Computed properties of Sn2HfTiO6 (Pmm2)

This crystal was derived from Pb2HfTiO6 (Pmm2; itself made from BaTiO3 by substitution) by replacing Pb by Sn.

Method
We optimised the atoms and lattice with plane-wave PBEsol, keeping the symmetry. We then ran the hybrid HSE03 on the result. For comparison we relaxed it with the machine-learned potential SevenNet-l3i5 and r2SCAN+rVV10.

Computing times, on virtual CPUs of a shared Intel Xeon (Granite Rapids) server
Method | k-points | One run
PBEsol | 6×3×6 | 28 s on 1 CPU
r2SCAN+rVV10 | 6×3×6 | 58 s on 1 CPU
HSE03 | 4×2×3 | 3.3 min on 1 CPU
SevenNet-l3i5 | n/a | under 1 s on 1 CPU
One run is the wall time to compute the 10-atom cell from scratch, at fixed geometry with those k-points, plus any analysis of its bands, orbitals and charges, which differs between methods.

A machine-learned potential finds that this structure, once disturbed, distorts and gains at least 9 meV per atom. A review of the runs doubts the band gap from HSE03, as the step to a band edge, which was taken from another method's bands, may not hold here.

Structure
The crystal is orthorhombic (Pmm2). Its primitive cell in fractional coordinates:
a, b, c = 3.951, 7.822, 4.321 Å; α, β, γ = 90°, 90°, 90°
O 0.5 0 0.993
O 0 0.2403 0.9947
O 0 0 0.4824
O 0.5 0.5 0.9944
O 0 0.7597 0.9947
O 0 0.5 0.4347
Ti 0 0 0.8822
Hf 0 0.5 0.8821
Sn 0.5 0.2435 0.3109
Sn 0.5 0.7565 0.3109

Hf has 6 O at 1.93 to 2.39 Å; Ti has 5 O at 1.73 to 2.03 Å; Sn has 4 O at 2.35 to 2.43 Å.

Properties
Property | Method and value
Band gap (eV) | PBEsol gives 1.45, HSE03 gives 2.41, r2SCAN+rVV10 gives 1.76
Formation energy (eV/atom) | PBEsol gives −2.429, SevenNet-l3i5 gives −2.381, r2SCAN+rVV10 gives −2.606
Volume per atom (Å³) | PBEsol gives 13.35, SevenNet-l3i5 gives 14.13, r2SCAN+rVV10 gives 13.36
Harmonic-mean electron mass (m_e) | PBEsol gives 0.314
Highest TO phonon at Γ (cm⁻¹) | PBEsol gives 748, SevenNet-l3i5 gives 772

In PBEsol the gap is indirect; the valence edge is mainly O p and Sn s; the conduction edge is mainly Sn p.

Stability
At 0 K, PBEsol finds it unstable, with imaginary vibration at the zone centre (down to 65i cm⁻¹).